Relaxed structures: NiCu8Ga6

Films of NiCu8Ga6 were cut with (0001) or (10-11) faces. Each has the bulk's composition, and bare surfaces. Indices refer to the conventional cell of the ordered crystal (R-3). The in-plane lattice was held at the bulk's, and all atoms relaxed.

NiCu8Ga6 (R-3), relaxed in PBEsol:
{"group": "R-3", "cell": {"a": 6.852, "c": 14.922}, "sites": [["Cu", "6c", 0, 0, 0.176], ["Cu", "18f", 0.0155, 0.3141, 0.5497], ["Ga", "18f", 0.0057, 0.3098, 0.7183], ["Ni", "3a", 0, 0, 0]]}

The (0001) surface of NiCu8Ga6 (R-3), 9.9 Å film, relaxed in r2SCAN:
30
Lattice="6.8979 0 0 -3.4489 5.9737 0 0 0 22.6701" pbc="T T F"
Cu 4.311 0.762 7.516
Cu 1.954 1.859 7.516
Ga -0.623 2.175 7.495
Cu 4.082 3.352 7.516
Ga 1.877 4.346 7.495
Ga -1.253 5.426 7.495
Cu 0 0 8.287
Ni 0 3.982 8.87
Ga 4.106 0.075 9.897
Ga 1.461 2.38 9.897
Ga 4.78 3.518 9.897
Cu -0.794 1.412 10.342
Cu 2.624 4.58 10.342
Cu -1.829 5.956 10.342
Cu 3.449 1.991 11.313
Cu 0 3.982 11.358
Cu 5.278 0.018 12.329
Cu 0.825 1.394 12.329
Cu 4.243 4.562 12.329
Ga -1.331 2.456 12.774
Ga 1.988 3.594 12.774
Ga -0.657 5.898 12.774
Ni 3.449 1.991 13.8
Cu 0 0 14.383
Ga 4.702 0.548 15.176
Ga 1.572 1.628 15.176
Cu -0.633 2.622 15.155
Ga 4.072 3.798 15.176
Cu 1.495 4.114 15.155
Cu -0.862 5.211 15.155

The (0001) surface of NiCu8Ga6 (R-3), 9.9 Å film, relaxed in PBEsol:
30
Lattice="6.8519 0 0 -3.426 5.9339 0 0 0 22.6701" pbc="T T F"
Cu 4.284 0.769 7.502
Cu 1.95 1.839 7.502
Ga -0.6 2.17 7.472
Cu 4.044 3.326 7.502
Ga 1.847 4.329 7.472
Ga -1.246 5.369 7.472
Cu 0 0 8.293
Ni 0 3.956 8.893
Ga 4.061 0.122 9.875
Ga 1.501 2.356 9.875
Ga 4.716 3.456 9.875
Cu -0.757 1.403 10.338
Cu 2.589 4.577 10.338
Cu -1.832 5.888 10.338
Cu 0 3.956 11.318
Cu 3.426 1.978 11.352
Cu 5.258 0.046 12.332
Cu 0.837 1.357 12.332
Cu 4.183 4.531 12.332
Ga -1.29 2.478 12.795
Ga 1.925 3.578 12.795
Ga -0.635 5.812 12.795
Ni 3.426 1.978 13.777
Cu 0 0 14.377
Ga 4.672 0.565 15.198
Ga 1.579 1.605 15.198
Cu -0.618 2.608 15.168
Ga 4.026 3.764 15.198
Cu 1.476 4.095 15.168
Cu -0.858 5.165 15.168

The (10-11) surface of NiCu8Ga6 (R-3), 11.0 Å film, relaxed in r2SCAN:
30
Lattice="6.3722 0.0165 0 -2.6538 5.7933 0 0 0 23.3086" pbc="T T F"
Cu 0.007 5.679 6.549
Ga -0.446 3.315 6.681
Ga 1.967 4.36 7.265
Cu 1.486 1.894 7.494
Cu 3.833 2.91 7.914
Cu -2.026 5.27 7.863
Ga 3.295 0.672 8.726
Ga -0.541 1.669 8.878
Ni 0.036 4.103 9.163
Cu 2.544 5.182 9.682
Cu 2.067 2.75 9.797
Cu 1.18 0.365 10.127
Ga 4.407 3.701 10.366
Cu 0.051 2.454 11.272
Ga 0.528 5 11.251
Cu 2.634 4.017 12.036
Ga 2.157 1.471 12.058
Ga 4.651 2.786 12.942
Cu 4.16 0.313 13.182
Cu 0.619 3.721 13.511
Cu 0.142 1.289 13.627
Ni 2.649 2.368 14.145
Ga 3.226 4.802 14.431
Ga 2.044 0.006 14.583
Cu 4.712 1.201 15.445
Cu -1.147 3.561 15.394
Cu 1.199 4.577 15.815
Ga 0.718 2.111 16.043
Ga 3.131 3.156 16.627
Cu 2.679 0.792 16.76

The (10-11) surface of NiCu8Ga6 (R-3), 11.0 Å film, relaxed in PBEsol:
30
Lattice="6.3553 0 0 -2.6617 5.7711 0 0 0 23.3086" pbc="T T F"
Cu 0.002 5.683 6.629
Ga -0.479 3.323 6.669
Ga 1.949 4.373 7.358
Cu 1.456 1.895 7.45
Cu 3.792 2.839 7.863
Cu -2.049 5.236 7.932
Ga 3.196 0.692 8.84
Ga -0.541 1.639 8.834
Ni -0.024 4.102 9.182
Cu 1.98 2.754 9.773
Cu 2.458 5.204 9.779
Cu 1.106 0.306 10.235
Ga 4.313 3.597 10.306
Cu -0.032 2.356 11.243
Ga 0.443 4.878 11.324
Ga 2.218 1.554 11.984
Cu 2.693 4.075 12.066
Ga 4.704 2.835 13.002
Cu 4.217 0.354 13.074
Cu 0.204 1.228 13.53
Cu 0.682 3.677 13.535
Ni 2.686 2.33 14.127
Ga 3.203 4.792 14.474
Ga -0.535 5.74 14.468
Cu 4.71 1.195 15.376
Cu -1.13 3.592 15.445
Cu 1.206 4.537 15.859
Ga 0.713 2.059 15.95
Ga 3.141 3.109 16.639
Cu 2.66 0.748 16.679
